Relaxed structures: Ti4ZnPbC2

A uniaxial stress strained Ti4ZnPbC2 along [11-20]. Positive strain is tensile. The atoms and the rest of the lattice relaxed, so that the only stress is the imposed one.

Ti4ZnPbC2 (P-6m2), -1% uniaxial strain along [11-20], relaxed in PBE (VASP):
{"group": "Amm2", "cell": {"a": 13.874, "b": 3.117, "c": 5.467}, "sites": [["C", "4c", 0.2568, 0, 0.3335], ["Pb", "2a", 0, 0, 0.6684], ["Ti", "4c", 0.1766, 0, 0.0004], ["Ti", "4c", 0.3379, 0, 0.6665], ["Zn", "2b", 0.5, 0, 0.9977]]}

Ti4ZnPbC2 (P-6m2), -2% uniaxial strain along [11-20], relaxed in PBE (VASP):
{"group": "Amm2", "cell": {"a": 13.901, "b": 3.086, "c": 5.479}, "sites": [["C", "4c", 0.2567, 0, 0.3336], ["Pb", "2a", 0, 0, 0.6702], ["Ti", "4c", 0.1765, 0, 0.0007], ["Ti", "4c", 0.3379, 0, 0.6663], ["Zn", "2b", 0.5, 0, 0.9954]]}

Ti4ZnPbC2 (P-6m2), -3% uniaxial strain along [11-20], relaxed in PBE (VASP):
{"group": "Amm2", "cell": {"a": 13.929, "b": 3.054, "c": 5.493}, "sites": [["C", "4c", 0.2567, 0, 0.3336], ["Pb", "2a", 0, 0, 0.672], ["Ti", "4c", 0.1764, 0, 0.0011], ["Ti", "4c", 0.338, 0, 0.666], ["Zn", "2b", 0.5, 0, 0.9932]]}

Ti4ZnPbC2 (P-6m2), -3% uniaxial strain along [11-20], other dimensions held, relaxed in PBE (VASP):
{"group": "Amm2", "cell": {"a": 13.848, "b": 3.054, "c": 5.454}, "sites": [["C", "4c", 0.257, 0, 0.3336], ["Pb", "2a", 0, 0, 0.6713], ["Ti", "4c", 0.1761, 0, 0.0009], ["Ti", "4c", 0.3387, 0, 0.6661], ["Zn", "2b", 0.5, 0, 0.9941]]}
